Relaxed structures: GeSiO4

In GeSiO4, one Ge atom in 4 was replaced by Al, Ga or Sb. All runs used one cell of 24 atoms, in which the atoms and the lattice relaxed.

Al substituting for Ge in GeSiO4 (P-421m), 1 in 4, relaxed in PBEsol (VASP):
24
Lattice="0 0 6.059 0 -6.096 0 5.5713 -3.048 -3.0295" pbc="T T T"
Ge 4.846 -7.62 -1.515
O 3.398 -6.406 -1.515
Si 3.426 -4.572 -1.515
O 3.398 -2.738 -1.515
O 4.804 -4.572 -0.369
O 2.158 -4.572 -0.299
O 2.158 -1.524 0.315
O 4.805 -7.62 0.356
Si 3.494 -7.62 1.515
O 3.428 -5.786 1.515
O 0.766 -5.731 1.515
Si 2.121 -4.572 1.515
Ge 4.889 -4.572 1.515
O 0.766 -3.414 1.515
O 3.428 -3.359 1.515
Ge 0.715 -1.524 1.515
O 4.805 -7.62 2.674
O 2.158 -1.524 2.714
O 2.158 -4.572 3.328
O 4.804 -4.572 3.398
O 0.769 -6.451 4.544
Al 0.711 -4.572 4.544
O 0.769 -2.693 4.544
Si 2.08 -1.524 4.544

Ga substituting for Ge in GeSiO4 (P-421m), 1 in 4, relaxed in PBEsol (VASP):
24
Lattice="0 0 6.0788 0 -6.1302 0 5.6077 -3.0651 -3.0394" pbc="T T T"
Ge 4.873 -7.663 -1.52
O 3.415 -6.443 -1.52
Si 3.469 -4.598 -1.52
O 3.415 -2.752 -1.52
O 4.843 -4.598 -0.373
O 2.226 -4.598 -0.279
O 4.783 -7.663 0.34
O 2.166 -1.533 0.321
Si 3.494 -7.663 1.52
O 0.771 -5.756 1.52
O 3.454 -5.818 1.52
Si 2.142 -4.598 1.52
Ge 4.915 -4.598 1.52
O 0.771 -3.44 1.52
O 3.454 -3.377 1.52
Ge 0.72 -1.533 1.52
O 4.783 -7.663 2.699
O 2.166 -1.533 2.719
O 2.226 -4.598 3.318
O 4.843 -4.598 3.413
O 0.774 -6.516 4.559
Ga 0.716 -4.598 4.559
O 0.774 -2.679 4.559
Si 2.099 -1.533 4.559

Sb substituting for Ge in GeSiO4 (P-421m), 1 in 4, relaxed in PBEsol (VASP):
24
Lattice="0 0 6.14 0 -6.2384 0 5.7145 -3.1192 -3.07" pbc="T T T"
Ge 4.947 -7.798 -1.535
O 3.49 -6.564 -1.535
Si 3.606 -4.679 -1.535
O 3.49 -2.793 -1.535
O 4.956 -4.679 -0.382
O 2.36 -4.679 -0.271
O 4.778 -7.798 0.331
O 2.185 -1.56 0.33
Si 3.484 -7.798 1.535
O 3.517 -5.917 1.535
O 0.783 -5.835 1.535
Si 2.207 -4.679 1.535
Ge 4.951 -4.679 1.535
O 0.783 -3.523 1.535
O 3.517 -3.441 1.535
Ge 0.738 -1.56 1.535
O 4.778 -7.798 2.739
O 2.185 -1.56 2.74
O 2.36 -4.679 3.341
O 4.956 -4.679 3.452
Sb 0.736 -4.679 4.605
O 0.786 -2.659 4.605
Si 2.193 -1.56 4.605
O 0.786 -0.46 4.605
